Relaxed structures: In5GaSe3S3

Biaxial strain was applied to In5GaSe3S3 in the (0001) plane. Positive strain is tensile. Indices refer to the conventional cell of the ordered crystal (P3m1). The atoms and the rest of the lattice relaxed, so that the only stress is the imposed one.

In5GaSe3S3 (P3m1), relaxed in HSE06+D3(BJ) (our DFT code):
{"group": "P3m1", "cell": {"a": 3.865, "c": 24.048}, "sites": [["Ga", "1a", 0, 0, 0.9992], ["In", "1a", 0, 0, 0.1076], ["In", "1b", "1/3", "2/3", 0.6686], ["In", "1b", "1/3", "2/3", 0.7838], ["In", "1c", "2/3", "1/3", 0.3308], ["In", "1c", "2/3", "1/3", 0.4454], ["S", "1a", 0, 0, 0.6211], ["S", "1a", 0, 0, 0.8315], ["S", "1c", "2/3", "1/3", 0.1552], ["Se", "1b", "1/3", "2/3", 0.2756], ["Se", "1b", "1/3", "2/3", 0.5006], ["Se", "1c", "2/3", "1/3", 0.9536]]}

In5GaSe3S3 (P3m1), relaxed in LDA (CP2K):
{"group": "P3m1", "cell": {"a": 3.859, "c": 24.003}, "sites": [["Ga", "1a", 0, 0, 0.999], ["In", "1a", 0, 0, 0.1069], ["In", "1b", "1/3", "2/3", 0.6694], ["In", "1b", "1/3", "2/3", 0.7842], ["In", "1c", "2/3", "1/3", 0.3307], ["In", "1c", "2/3", "1/3", 0.445], ["S", "1a", 0, 0, 0.6211], ["S", "1a", 0, 0, 0.8328], ["S", "1c", "2/3", "1/3", 0.1554], ["Se", "1b", "1/3", "2/3", 0.2749], ["Se", "1b", "1/3", "2/3", 0.5009], ["Se", "1c", "2/3", "1/3", 0.9529]]}

In5GaSe3S3 (P3m1), +0.75% biaxial strain in the (0001) plane, relaxed in r2SCAN+D3(BJ) (our DFT code):
{"group": "P3m1", "cell": {"a": 3.929, "c": 24.546}, "sites": [["Ga", "1a", 0, 0, 0.9998], ["In", "1a", 0, 0, 0.1065], ["In", "1b", "1/3", "2/3", 0.6696], ["In", "1b", "1/3", "2/3", 0.7834], ["In", "1c", "2/3", "1/3", 0.3313], ["In", "1c", "2/3", "1/3", 0.4446], ["S", "1a", 0, 0, 0.6237], ["S", "1a", 0, 0, 0.8297], ["S", "1c", "2/3", "1/3", 0.1525], ["Se", "1b", "1/3", "2/3", 0.2779], ["Se", "1b", "1/3", "2/3", 0.4982], ["Se", "1c", "2/3", "1/3", 0.9558]]}

In5GaSe3S3 (P3m1), +0.75% biaxial strain in the (0001) plane, relaxed in rVV10 (our DFT code):
{"group": "P3m1", "cell": {"a": 4.015, "c": 24.337}, "sites": [["Ga", "1a", 0, 0, 0.9985], ["In", "1a", 0, 0, 0.1082], ["In", "1b", "1/3", "2/3", 0.6682], ["In", "1b", "1/3", "2/3", 0.7849], ["In", "1c", "2/3", "1/3", 0.3298], ["In", "1c", "2/3", "1/3", 0.4461], ["S", "1a", 0, 0, 0.6213], ["S", "1a", 0, 0, 0.8321], ["S", "1c", "2/3", "1/3", 0.1551], ["Se", "1b", "1/3", "2/3", 0.275], ["Se", "1b", "1/3", "2/3", 0.501], ["Se", "1c", "2/3", "1/3", 0.9529]]}

In5GaSe3S3 (P3m1), +0.75% biaxial strain in the (0001) plane, relaxed in HSE06+D3(BJ) (our DFT code):
{"group": "P3m1", "cell": {"a": 3.894, "c": 23.919}, "sites": [["Ga", "1a", 0, 0, 0.9989], ["In", "1a", 0, 0, 0.108], ["In", "1b", "1/3", "2/3", 0.6682], ["In", "1b", "1/3", "2/3", 0.7841], ["In", "1c", "2/3", "1/3", 0.3305], ["In", "1c", "2/3", "1/3", 0.4458], ["S", "1a", 0, 0, 0.6213], ["S", "1a", 0, 0, 0.8314], ["S", "1c", "2/3", "1/3", 0.155], ["Se", "1b", "1/3", "2/3", 0.2757], ["Se", "1b", "1/3", "2/3", 0.5006], ["Se", "1c", "2/3", "1/3", 0.9537]]}

In5GaSe3S3 (P3m1), +0.75% biaxial strain in the (0001) plane, relaxed in LDA (CP2K):
{"group": "P3m1", "cell": {"a": 3.888, "c": 23.847}, "sites": [["Ga", "1a", 0, 0, 0.9987], ["In", "1a", 0, 0, 0.1074], ["In", "1b", "1/3", "2/3", 0.6689], ["In", "1b", "1/3", "2/3", 0.7845], ["In", "1c", "2/3", "1/3", 0.3303], ["In", "1c", "2/3", "1/3", 0.4454], ["S", "1a", 0, 0, 0.621], ["S", "1a", 0, 0, 0.8327], ["S", "1c", "2/3", "1/3", 0.1554], ["Se", "1b", "1/3", "2/3", 0.2749], ["Se", "1b", "1/3", "2/3", 0.501], ["Se", "1c", "2/3", "1/3", 0.9528]]}

In5GaSe3S3 (P3m1), +1.5% biaxial strain in the (0001) plane, relaxed in r2SCAN+D3(BJ) (our DFT code):
{"group": "P3m1", "cell": {"a": 3.958, "c": 24.406}, "sites": [["Ga", "1a", 0, 0, 0.9995], ["In", "1a", 0, 0, 0.1069], ["In", "1b", "1/3", "2/3", 0.6692], ["In", "1b", "1/3", "2/3", 0.7837], ["In", "1c", "2/3", "1/3", 0.3311], ["In", "1c", "2/3", "1/3", 0.4451], ["S", "1a", 0, 0, 0.6237], ["S", "1a", 0, 0, 0.8295], ["S", "1c", "2/3", "1/3", 0.1524], ["Se", "1b", "1/3", "2/3", 0.278], ["Se", "1b", "1/3", "2/3", 0.4983], ["Se", "1c", "2/3", "1/3", 0.9558]]}

In5GaSe3S3 (P3m1), +1.5% biaxial strain in the (0001) plane, relaxed in rVV10 (our DFT code):
{"group": "P3m1", "cell": {"a": 4.045, "c": 24.187}, "sites": [["Ga", "1a", 0, 0, 0.9981], ["In", "1a", 0, 0, 0.1086], ["In", "1b", "1/3", "2/3", 0.6677], ["In", "1b", "1/3", "2/3", 0.7853], ["In", "1c", "2/3", "1/3", 0.3295], ["In", "1c", "2/3", "1/3", 0.4465], ["S", "1a", 0, 0, 0.6214], ["S", "1a", 0, 0, 0.832], ["S", "1c", "2/3", "1/3", 0.155], ["Se", "1b", "1/3", "2/3", 0.275], ["Se", "1b", "1/3", "2/3", 0.5011], ["Se", "1c", "2/3", "1/3", 0.9529]]}

In5GaSe3S3 (P3m1), +1.5% biaxial strain in the (0001) plane, relaxed in HSE06+D3(BJ) (our DFT code):
{"group": "P3m1", "cell": {"a": 3.923, "c": 23.79}, "sites": [["Ga", "1a", 0, 0, 0.9986], ["In", "1a", 0, 0, 0.1083], ["In", "1b", "1/3", "2/3", 0.6678], ["In", "1b", "1/3", "2/3", 0.7844], ["In", "1c", "2/3", "1/3", 0.3302], ["In", "1c", "2/3", "1/3", 0.4462], ["S", "1a", 0, 0, 0.6214], ["S", "1a", 0, 0, 0.8312], ["S", "1c", "2/3", "1/3", 0.1548], ["Se", "1b", "1/3", "2/3", 0.2759], ["Se", "1b", "1/3", "2/3", 0.5006], ["Se", "1c", "2/3", "1/3", 0.9537]]}

In5GaSe3S3 (P3m1), +1.5% biaxial strain in the (0001) plane, relaxed in LDA (CP2K):
{"group": "P3m1", "cell": {"a": 3.917, "c": 23.69}, "sites": [["Ga", "1a", 0, 0, 0.9984], ["In", "1a", 0, 0, 0.1078], ["In", "1b", "1/3", "2/3", 0.6685], ["In", "1b", "1/3", "2/3", 0.7849], ["In", "1c", "2/3", "1/3", 0.3299], ["In", "1c", "2/3", "1/3", 0.4458], ["S", "1a", 0, 0, 0.621], ["S", "1a", 0, 0, 0.8327], ["S", "1c", "2/3", "1/3", 0.1554], ["Se", "1b", "1/3", "2/3", 0.2748], ["Se", "1b", "1/3", "2/3", 0.5011], ["Se", "1c", "2/3", "1/3", 0.9527]]}

In5GaSe3S3 (P3m1), +2.25% biaxial strain in the (0001) plane, relaxed in r2SCAN+D3(BJ) (our DFT code):
{"group": "P3m1", "cell": {"a": 3.988, "c": 24.259}, "sites": [["Ga", "1a", 0, 0, 0.9992], ["In", "1a", 0, 0, 0.1073], ["In", "1b", "1/3", "2/3", 0.6688], ["In", "1b", "1/3", "2/3", 0.7841], ["In", "1c", "2/3", "1/3", 0.3307], ["In", "1c", "2/3", "1/3", 0.4454], ["S", "1a", 0, 0, 0.6238], ["S", "1a", 0, 0, 0.8294], ["S", "1c", "2/3", "1/3", 0.1524], ["Se", "1b", "1/3", "2/3", 0.278], ["Se", "1b", "1/3", "2/3", 0.4983], ["Se", "1c", "2/3", "1/3", 0.9558]]}

In5GaSe3S3 (P3m1), +2.25% biaxial strain in the (0001) plane, relaxed in rVV10 (our DFT code):
{"group": "P3m1", "cell": {"a": 4.075, "c": 24.036}, "sites": [["Ga", "1a", 0, 0, 0.9977], ["In", "1a", 0, 0, 0.109], ["In", "1b", "1/3", "2/3", 0.6673], ["In", "1b", "1/3", "2/3", 0.7857], ["In", "1c", "2/3", "1/3", 0.3292], ["In", "1c", "2/3", "1/3", 0.447], ["S", "1a", 0, 0, 0.6214], ["S", "1a", 0, 0, 0.8319], ["S", "1c", "2/3", "1/3", 0.155], ["Se", "1b", "1/3", "2/3", 0.2751], ["Se", "1b", "1/3", "2/3", 0.5012], ["Se", "1c", "2/3", "1/3", 0.9528]]}

In5GaSe3S3 (P3m1), +2.25% biaxial strain in the (0001) plane, relaxed in HSE06+D3(BJ) (our DFT code):
{"group": "P3m1", "cell": {"a": 3.952, "c": 23.658}, "sites": [["Ga", "1a", 0, 0, 0.9983], ["In", "1a", 0, 0, 0.1087], ["In", "1b", "1/3", "2/3", 0.6674], ["In", "1b", "1/3", "2/3", 0.7847], ["In", "1c", "2/3", "1/3", 0.3299], ["In", "1c", "2/3", "1/3", 0.4466], ["S", "1a", 0, 0, 0.6215], ["S", "1a", 0, 0, 0.831], ["S", "1c", "2/3", "1/3", 0.1547], ["Se", "1b", "1/3", "2/3", 0.276], ["Se", "1b", "1/3", "2/3", 0.5006], ["Se", "1c", "2/3", "1/3", 0.9537]]}

In5GaSe3S3 (P3m1), +2.25% biaxial strain in the (0001) plane, relaxed in LDA (CP2K):
{"group": "P3m1", "cell": {"a": 3.946, "c": 23.53}, "sites": [["Ga", "1a", 0, 0, 0.998], ["In", "1a", 0, 0, 0.1082], ["In", "1b", "1/3", "2/3", 0.668], ["In", "1b", "1/3", "2/3", 0.7853], ["In", "1c", "2/3", "1/3", 0.3296], ["In", "1c", "2/3", "1/3", 0.4463], ["S", "1a", 0, 0, 0.621], ["S", "1a", 0, 0, 0.8327], ["S", "1c", "2/3", "1/3", 0.1553], ["Se", "1b", "1/3", "2/3", 0.2748], ["Se", "1b", "1/3", "2/3", 0.5012], ["Se", "1c", "2/3", "1/3", 0.9526]]}

In5GaSe3S3 (P3m1), +2.25% biaxial strain in the (0001) plane, other dimensions held, relaxed in r2SCAN+D3(BJ) (our DFT code):
{"group": "P3m1", "cell": {"a": 3.988, "c": 24.684}, "sites": [["Ga", "1a", 0, 0, 0.0001], ["In", "1a", 0, 0, 0.1066], ["In", "1b", "1/3", "2/3", 0.6696], ["In", "1b", "1/3", "2/3", 0.7832], ["In", "1c", "2/3", "1/3", 0.3315], ["In", "1c", "2/3", "1/3", 0.4446], ["S", "1a", 0, 0, 0.6252], ["S", "1a", 0, 0, 0.828], ["S", "1c", "2/3", "1/3", 0.151], ["Se", "1b", "1/3", "2/3", 0.2795], ["Se", "1b", "1/3", "2/3", 0.4967], ["Se", "1c", "2/3", "1/3", 0.9572]]}

In5GaSe3S3 (P3m1), +2.25% biaxial strain in the (0001) plane, other dimensions held, relaxed in rVV10 (our DFT code):
{"group": "P3m1", "cell": {"a": 4.075, "c": 24.483}, "sites": [["Ga", "1a", 0, 0, 0.9986], ["In", "1a", 0, 0, 0.1082], ["In", "1b", "1/3", "2/3", 0.6681], ["In", "1b", "1/3", "2/3", 0.7848], ["In", "1c", "2/3", "1/3", 0.33], ["In", "1c", "2/3", "1/3", 0.4461], ["S", "1a", 0, 0, 0.6227], ["S", "1a", 0, 0, 0.8306], ["S", "1c", "2/3", "1/3", 0.1537], ["Se", "1b", "1/3", "2/3", 0.2765], ["Se", "1b", "1/3", "2/3", 0.4997], ["Se", "1c", "2/3", "1/3", 0.9541]]}

In5GaSe3S3 (P3m1), +2.25% biaxial strain in the (0001) plane, other dimensions held, relaxed in HSE06+D3(BJ) (our DFT code):
{"group": "P3m1", "cell": {"a": 3.952, "c": 24.05}, "sites": [["Ga", "1a", 0, 0, 0.9992], ["In", "1a", 0, 0, 0.1081], ["In", "1b", "1/3", "2/3", 0.668], ["In", "1b", "1/3", "2/3", 0.7838], ["In", "1c", "2/3", "1/3", 0.3307], ["In", "1c", "2/3", "1/3", 0.4459], ["S", "1a", 0, 0, 0.6226], ["S", "1a", 0, 0, 0.8296], ["S", "1c", "2/3", "1/3", 0.1536], ["Se", "1b", "1/3", "2/3", 0.2774], ["Se", "1b", "1/3", "2/3", 0.4993], ["Se", "1c", "2/3", "1/3", 0.955]]}

In5GaSe3S3 (P3m1), +2.25% biaxial strain in the (0001) plane, other dimensions held, relaxed in LDA (CP2K):
{"group": "P3m1", "cell": {"a": 3.946, "c": 24.002}, "sites": [["Ga", "1a", 0, 0, 0.9988], ["In", "1a", 0, 0, 0.1072], ["In", "1b", "1/3", "2/3", 0.6689], ["In", "1b", "1/3", "2/3", 0.7842], ["In", "1c", "2/3", "1/3", 0.3308], ["In", "1c", "2/3", "1/3", 0.4456], ["S", "1a", 0, 0, 0.6225], ["S", "1a", 0, 0, 0.8309], ["S", "1c", "2/3", "1/3", 0.1537], ["Se", "1b", "1/3", "2/3", 0.2768], ["Se", "1b", "1/3", "2/3", 0.4997], ["Se", "1c", "2/3", "1/3", 0.9541]]}
